Relaxed structures: IrSn

In IrSn, one Sn atom in 18 was replaced by Na, Zr or Hf. All runs used one cell of 36 atoms, in which the atoms and the lattice relaxed.

Na substituting for Sn in IrSn (P-3m1), 1 in 18, relaxed in r2SCAN:
{"group": "R3m", "cell": {"a": 11.959, "c": 16.957}, "sites": [["Ir", "9b", 0.0896, 0.5448, 0.5535], ["Ir", "9b", 0.0971, 0.5485, 0.7205], ["Ir", "9b", 0.1077, 0.5539, 0.0579], ["Ir", "9b", 0.1085, 0.217, 0.2224], ["Ir", "9b", 0.11, 0.22, 0.7236], ["Ir", "9b", 0.1106, 0.2211, 0.555], ["Na", "3a", 0, 0, 0.9663], ["Sn", "3a", 0, 0, 0.3106], ["Sn", "3a", 0, 0, 0.6402], ["Sn", "9b", 0.2133, 0.1067, 0.131], ["Sn", "9b", 0.2175, 0.1087, 0.8121], ["Sn", "9b", 0.2217, 0.4435, 0.1407], ["Sn", "18c", 0.005, 0.3362, 0.3054]]}

Na substituting for Sn in IrSn (P-3m1), 1 in 18, relaxed in PBEsol:
{"group": "R3m", "cell": {"a": 11.94, "c": 16.823}, "sites": [["Ir", "9b", 0.089, 0.5445, 0.5537], ["Ir", "9b", 0.097, 0.5485, 0.72], ["Ir", "9b", 0.1076, 0.5538, 0.0581], ["Ir", "9b", 0.1083, 0.2166, 0.2222], ["Ir", "9b", 0.1099, 0.2198, 0.7239], ["Ir", "9b", 0.1104, 0.2209, 0.5551], ["Na", "3a", 0, 0, 0.9659], ["Sn", "3a", 0, 0, 0.3108], ["Sn", "3a", 0, 0, 0.6403], ["Sn", "9b", 0.2128, 0.1064, 0.1305], ["Sn", "9b", 0.2175, 0.1087, 0.8124], ["Sn", "9b", 0.2217, 0.4433, 0.1408], ["Sn", "18c", 0.0057, 0.3365, 0.3055]]}

Na substituting for Sn in IrSn (P-3m1), 1 in 18, relaxed in HSE06:
{"group": "R3m", "cell": {"a": 11.863, "c": 17.048}, "sites": [["Ir", "9b", 0.0885, 0.5442, 0.553], ["Ir", "9b", 0.0967, 0.5483, 0.7209], ["Ir", "9b", 0.1073, 0.5537, 0.0582], ["Ir", "9b", 0.108, 0.2159, 0.2224], ["Ir", "9b", 0.1101, 0.2203, 0.7231], ["Ir", "9b", 0.1108, 0.2215, 0.5552], ["Na", "3a", 0, 0, 0.9657], ["Sn", "3a", 0, 0, 0.3119], ["Sn", "3a", 0, 0, 0.64], ["Sn", "9b", 0.2133, 0.1066, 0.1308], ["Sn", "9b", 0.2167, 0.1084, 0.8121], ["Sn", "9b", 0.2216, 0.4432, 0.1412], ["Sn", "18c", 0.005, 0.3357, 0.3053]]}

Zr substituting for Sn in IrSn (P-3m1), 1 in 18, relaxed in r2SCAN:
{"group": "R3m", "cell": {"a": 11.981, "c": 16.908}, "sites": [["Ir", "9b", 0.1041, 0.552, 0.5565], ["Ir", "9b", 0.1053, 0.5526, 0.7193], ["Ir", "9b", 0.1095, 0.2189, 0.2207], ["Ir", "9b", 0.1099, 0.555, 0.2232], ["Ir", "9b", 0.111, 0.222, 0.7229], ["Ir", "9b", 0.111, 0.222, 0.391], ["Sn", "3a", 0, 0, 0.3077], ["Sn", "3a", 0, 0, 0.6394], ["Sn", "9b", 0.2167, 0.1084, 0.133], ["Sn", "9b", 0.2192, 0.1096, 0.8081], ["Sn", "9b", 0.2211, 0.1106, 0.4753], ["Sn", "18c", 0.0045, 0.3337, 0.3056], ["Zr", "3a", 0, 0, 0.9687]]}

Zr substituting for Sn in IrSn (P-3m1), 1 in 18, relaxed in PBEsol:
{"group": "R3m", "cell": {"a": 11.958, "c": 16.78}, "sites": [["Ir", "9b", 0.1047, 0.5524, 0.5565], ["Ir", "9b", 0.1062, 0.5531, 0.7193], ["Ir", "9b", 0.1095, 0.2189, 0.2208], ["Ir", "9b", 0.11, 0.555, 0.2231], ["Ir", "9b", 0.1109, 0.2218, 0.7229], ["Ir", "9b", 0.1111, 0.2222, 0.3909], ["Sn", "3a", 0, 0, 0.3077], ["Sn", "3a", 0, 0, 0.6392], ["Sn", "9b", 0.2173, 0.1087, 0.1336], ["Sn", "9b", 0.2193, 0.1097, 0.808], ["Sn", "9b", 0.2215, 0.1107, 0.475], ["Sn", "18c", 0.0043, 0.3337, 0.3056], ["Zr", "3a", 0, 0, 0.969]]}

Zr substituting for Sn in IrSn (P-3m1), 1 in 18, relaxed in HSE06:
{"group": "R3m", "cell": {"a": 11.893, "c": 16.967}, "sites": [["Ir", "9b", 0.103, 0.5515, 0.5564], ["Ir", "9b", 0.104, 0.552, 0.7193], ["Ir", "9b", 0.1089, 0.5544, 0.2234], ["Ir", "9b", 0.1089, 0.2178, 0.2207], ["Ir", "9b", 0.1108, 0.2217, 0.3913], ["Ir", "9b", 0.111, 0.2219, 0.7227], ["Sn", "3a", 0, 0, 0.3083], ["Sn", "3a", 0, 0, 0.6387], ["Sn", "9b", 0.2163, 0.1082, 0.1321], ["Sn", "9b", 0.2185, 0.1093, 0.8081], ["Sn", "9b", 0.2211, 0.1106, 0.4763], ["Sn", "18c", 0.0048, 0.3334, 0.3057], ["Zr", "3a", 0, 0, 0.9682]]}

Hf substituting for Sn in IrSn (P-3m1), 1 in 18, relaxed in r2SCAN:
{"group": "R3m", "cell": {"a": 11.975, "c": 16.906}, "sites": [["Hf", "3a", 0, 0, 0.9693], ["Ir", "9b", 0.106, 0.553, 0.5567], ["Ir", "9b", 0.1072, 0.5536, 0.7193], ["Ir", "9b", 0.1096, 0.2192, 0.2209], ["Ir", "9b", 0.11, 0.555, 0.223], ["Ir", "9b", 0.111, 0.222, 0.7227], ["Ir", "9b", 0.111, 0.2221, 0.3908], ["Sn", "3a", 0, 0, 0.3076], ["Sn", "3a", 0, 0, 0.6391], ["Sn", "9b", 0.2176, 0.1088, 0.1338], ["Sn", "9b", 0.2192, 0.1096, 0.8078], ["Sn", "9b", 0.2216, 0.1108, 0.475], ["Sn", "18c", 0.004, 0.3336, 0.3056]]}

Hf substituting for Sn in IrSn (P-3m1), 1 in 18, relaxed in PBEsol:
{"group": "R3m", "cell": {"a": 11.953, "c": 16.78}, "sites": [["Hf", "3a", 0, 0, 0.9696], ["Ir", "9b", 0.1064, 0.5532, 0.5567], ["Ir", "9b", 0.1078, 0.5539, 0.7194], ["Ir", "9b", 0.1096, 0.2192, 0.221], ["Ir", "9b", 0.11, 0.555, 0.2229], ["Ir", "9b", 0.1109, 0.2218, 0.7227], ["Ir", "9b", 0.1111, 0.2222, 0.3908], ["Sn", "3a", 0, 0, 0.3076], ["Sn", "3a", 0, 0, 0.639], ["Sn", "9b", 0.2181, 0.1091, 0.1343], ["Sn", "9b", 0.2194, 0.1097, 0.8076], ["Sn", "9b", 0.2218, 0.1109, 0.4747], ["Sn", "18c", 0.0038, 0.3336, 0.3056]]}

Hf substituting for Sn in IrSn (P-3m1), 1 in 18, relaxed in HSE06:
{"group": "R3m", "cell": {"a": 11.891, "c": 16.964}, "sites": [["Hf", "3a", 0, 0, 0.969], ["Ir", "9b", 0.1045, 0.5522, 0.5565], ["Ir", "9b", 0.1055, 0.5527, 0.7194], ["Ir", "9b", 0.1089, 0.5545, 0.2232], ["Ir", "9b", 0.1091, 0.2182, 0.2208], ["Ir", "9b", 0.1109, 0.2217, 0.3911], ["Ir", "9b", 0.111, 0.222, 0.7225], ["Sn", "3a", 0, 0, 0.3082], ["Sn", "3a", 0, 0, 0.6386], ["Sn", "9b", 0.2171, 0.1085, 0.1329], ["Sn", "9b", 0.2186, 0.1093, 0.8077], ["Sn", "9b", 0.2213, 0.1107, 0.4759], ["Sn", "18c", 0, 0.3377, 0.9723]]}
